Relaxed structures: CoNi2Si6

Films of CoNi2Si6 with (100) faces were cut to different thicknesses. Each has the bulk's composition, and bare surfaces. Indices refer to the conventional cell of the ordered crystal (Immm). On the cubic axes of the simpler crystal in which Co and Ni aren't told apart, (100) is of the type {110}. The in-plane lattice was held at the bulk's, and all atoms relaxed.

CoNi2Si6 (Immm), relaxed in LDA (VASP):
{"group": "Immm", "cell": {"a": 3.759, "b": 5.321, "c": 11.26}, "sites": [["Co", "2a", 0, 0, 0], ["Ni", "4i", 0, 0, 0.3328], ["Si", "4h", 0, 0.2533, 0.5], ["Si", "8l", 0, 0.249, 0.1651]]}

The (100) surface of CoNi2Si6 (Immm), 3.8 Å film, relaxed in LDA (VASP):
18
Lattice="11.2582 0 0 0 5.3219 0 0 0 14.8807" pbc="T T F"
Ni 1.866 2.661 6.435
Ni 9.392 2.661 6.435
Si 0 1.234 6.517
Co 5.629 2.661 6.461
Si 0 4.088 6.517
Si 3.783 1.29 6.574
Si 7.475 1.29 6.574
Si 3.783 4.032 6.574
Si 7.475 4.032 6.574
Si 1.846 1.371 8.306
Si 9.412 1.371 8.306
Si 1.846 3.951 8.306
Si 9.412 3.951 8.306
Co 0 0 8.419
Ni 3.763 0 8.446
Ni 7.495 0 8.446
Si 5.629 1.427 8.364
Si 5.629 3.895 8.364

The (100) surface of CoNi2Si6 (Immm), 5.6 Å film, relaxed in LDA (VASP):
27
Lattice="11.2582 0 0 0 5.3219 0 0 0 16.7614" pbc="T T F"
Si 0 1.278 6.471
Si 3.768 1.326 6.494
Si 7.491 1.326 6.494
Ni 1.869 2.661 6.541
Co 5.629 2.661 6.549
Ni 9.389 2.661 6.541
Si 0 4.044 6.471
Si 3.768 3.996 6.494
Si 7.491 3.996 6.494
Co 0 0 8.381
Ni 3.745 0 8.381
Ni 7.513 0 8.381
Si 1.847 1.32 8.381
Si 9.411 1.32 8.381
Si 5.629 1.359 8.381
Si 1.847 4.002 8.381
Si 5.629 3.963 8.381
Si 9.411 4.002 8.381
Ni 1.869 2.661 10.221
Co 5.629 2.661 10.212
Ni 9.389 2.661 10.221
Si 0 1.278 10.29
Si 3.768 1.326 10.267
Si 7.491 1.326 10.267
Si 0 4.044 10.29
Si 3.768 3.996 10.267
Si 7.491 3.996 10.267

The (100) surface of CoNi2Si6 (Immm), 7.5 Å film, relaxed in LDA (VASP):
36
Lattice="11.2582 0 0 0 5.3219 0 0 0 18.6421" pbc="T T F"
Si 0 1.238 6.473
Si 3.774 1.263 6.488
Si 7.485 1.263 6.488
Ni 1.872 2.661 6.468
Co 5.629 2.661 6.501
Ni 9.386 2.661 6.468
Si 0 4.084 6.473
Si 3.774 4.059 6.488
Si 7.485 4.059 6.488
Si 1.855 1.327 8.318
Si 9.403 1.327 8.318
Si 5.629 1.363 8.329
Si 1.855 3.995 8.318
Si 5.629 3.959 8.329
Si 9.403 3.995 8.318
Co 0 0 8.449
Ni 3.746 0 8.465
Ni 7.512 0 8.465
Ni 1.883 2.661 10.177
Co 5.629 2.661 10.193
Ni 9.376 2.661 10.177
Si 0 1.298 10.313
Si 3.774 1.334 10.324
Si 7.484 1.334 10.324
Si 0 4.024 10.313
Si 3.774 3.988 10.324
Si 7.484 3.988 10.324
Co 0 0 12.142
Ni 3.757 0 12.175
Ni 7.501 0 12.175
Si 1.855 1.398 12.154
Si 5.629 1.423 12.169
Si 9.403 1.398 12.154
Si 1.855 3.924 12.154
Si 5.629 3.899 12.169
Si 9.403 3.924 12.154
